Trigonal Cs2AuCl from first principles

The starting structure is a calculated one from the Alexandria database (agm003614185).

Method
We optimised the atoms and lattice with plane-wave HSE06 in VASP, keeping the symmetry. We then ran LDA+SOC (GPAW) on the result. For comparison we relaxed it with r2SCAN (VASP) and the machine-learned potential SevenNet-0.

Computing times, on virtual CPUs of a shared Intel Xeon server
Method | k-points | One run
HSE06 (VASP) | 4×4×4 | not given
r2SCAN (VASP) | 7×7×7 | not given
LDA+SOC (GPAW) | 7×7×7 | 8.6 min on 2 CPUs
r2SCAN+D3(BJ) (GPAW) | 7×7×7 | 9.2 min on 4 CPUs
B1WC (VASP) | 4×4×4 | not given
SevenNet-0 | n/a | under 1 s on 1 CPU
One run is the wall time to compute the 4-atom cell from scratch, at fixed geometry with those k-points, plus any analysis of its bands, orbitals and charges, which differs between methods. Semilocal runs correct the energies, forces and stresses of HSE06 (VASP) for a coarse k-mesh, and a single run's time leaves them out.

Structure
The crystal is trigonal (R-3m). Its primitive cell in JSON:
{"lattice_angstrom": [[5.0943, 0.0, 0.0], [-2.5472, -4.4118, 0.0], [0.0, 2.9412, -8.4416]], "species": ["Cl", "Cs", "Cs", "Au"], "fractional": [[0.5, 0.0, 0.5], [0.7552, 0.5103, 0.2655], [0.2448, 0.4897, 0.7345], [0.0, 0.0, 0.0]]}

Stability
At 0 K, PBEsol in the program Quantum ESPRESSO finds no imaginary vibration at the zone centre.

Properties
Property | Method and value
Band gap (eV) | HSE06 gives 3.38, r2SCAN gives 3.24, LDA+SOC gives 2.64
Formation energy (eV/atom) | HSE06 gives −1.160, r2SCAN gives −1.269, SevenNet-0 gives −1.179
Volume per atom (Å³) | HSE06 gives 47.43, r2SCAN gives 45.52, SevenNet-0 gives 48.42
Bulk modulus (GPa) | SevenNet-0 gives 10
Harmonic-mean electron mass (m_e) | r2SCAN gives 0.468
Shear modulus (GPa) | SevenNet-0 gives 3
Debye temperature from elasticity (K) | SevenNet-0 gives 76

In HSE06 the gap is indirect; the conduction edge is mainly Au p and Cs s. VdW-DF2 in the program VASP disagrees on the Debye temperature from elasticity, giving 104 K.